Crystal record: Mg2HfIn (P4/mmm)

The starting structure is a calculated one from the Alexandria database (agm001213258).

The geometry is from r2SCAN (our DFT code, 500 eV cutoff) under symmetry constraints. Values from PBEsol (our DFT code) follow a separate relaxation.

Computing times, on virtual CPUs of a shared AMD EPYC server
Method | k-points | One run
r2SCAN (our DFT code) | 9×9×9 | 31 s on 1 CPU
PBEsol (our DFT code) | 9×9×9 | 22 s on 1 CPU
OFR2 (VASP) | 9×9×9 | not given
LAK (VASP) | 9×9×9 | not given
HSE06 (our DFT code) | 7×7×7 | 57 s on 2 CPUs
HISS (our DFT code) | 7×7×7 | 55 s on 2 CPUs
One run is the wall time to compute the 4-atom cell from scratch, at fixed geometry with those k-points, plus any analysis of its bands, orbitals and charges, which differs between methods.

The plasma energy is the unscreened one, from the bands' slopes on the Fermi surface, which was sampled on a fine grid of its own, and not on the k-mesh. It is not the plasmon's energy, which is shifted by transitions between bands. Among metals that have been measured, Drude fits to optical data mostly come within 10% of such values for simple and noble metals. They are up to about 40% lower for transition metals and their compounds, and lower still for strongly correlated ones. The mean over directions is a root mean square. Spin-orbit coupling can matter with Hf: in tests on metals with 5d elements, it lowered the plasma energy by 5% typically and 17% at most. The resistivity is only the part that phonons cause in a perfect, ordered crystal, by the Boltzmann equation with harmonic phonons and no thermal expansion. In tests, half of 74 compounds measured 1.1 to 2 times r2SCAN's value, or 1.2 to 2.1 times PBEsol's, in part from their defects. A quarter measured more, carbides often several times as much, and a few about a third less than was computed. Spin-orbit coupling is left out, and can matter with Hf: in tests with Ta, W, Re, Ir and Pt, leaving it out put the resistivity 4 to 36% low. The mean over directions is the inverse of the mean conductivity, and is near a polycrystal's value.

The crystal is tetragonal, P4/mmm (No. 123), with a = 4.325 Å, c = 4.495 Å. Its sites are Mg 2e (0, 1/2, 1/2); In 1c (1/2, 1/2, 0); Hf 1a (0, 0, 0).

At 0 K, r2SCAN finds no imaginary vibration in a supercell of 108 atoms.

Property | Method and value
Formation energy (eV/atom) | r2SCAN gives −0.135, PBEsol gives −0.112
Volume per atom (Å³) | r2SCAN gives 21.02, PBEsol gives 20.64
Resistivity from phonons at 300 K (mean over directions), in μΩ cm | r2SCAN gives 14.2, PBEsol gives 14.5
Drude plasma energy (mean over directions), in eV | r2SCAN gives 4.32, PBEsol gives 4.24

It has no band gap in r2SCAN, and the states at the Fermi level are mainly Hf d. It has none in HSE06 or HISS either.